Relaxed structures: MgZnSe2

In MgZnSe2, every Zn atom was replaced by Be or Cd. Each began in the structure of MgZnSe2, and the atoms and the lattice relaxed within its symmetry.

MgZnSe2 (P3m1), relaxed in PBEsol+D3 (SIESTA):
{"group": "P3m1", "cell": {"a": 4.068, "c": 6.61}, "sites": [["Mg", "1a", 0, 0, 0.5034], ["Se", "1a", 0, 0, 0.8903], ["Se", "1c", "2/3", "1/3", 0.3674], ["Zn", "1c", "2/3", "1/3", 0.9995]]}

MgCdSe2 (P3m1), relaxed in PBEsol+D3 (SIESTA):
{"group": "P3m1", "cell": {"a": 4.234, "c": 6.805}, "sites": [["Cd", "1c", "2/3", "1/3", 0.0028], ["Mg", "1a", 0, 0, 0.4976], ["Se", "1a", 0, 0, 0.8733], ["Se", "1c", "2/3", "1/3", 0.3869]]}

MgCdSe2 (P3m1), held on the lattice of MgZnSe2, relaxed in r2SCAN (VASP):
{"group": "P3m1", "cell": {"a": 4.102, "c": 6.725}, "sites": [["Cd", "1c", "2/3", "1/3", 0.0085], ["Mg", "1a", 0, 0, 0.4974], ["Se", "1a", 0, 0, 0.8653], ["Se", "1c", "2/3", "1/3", 0.3893]]}
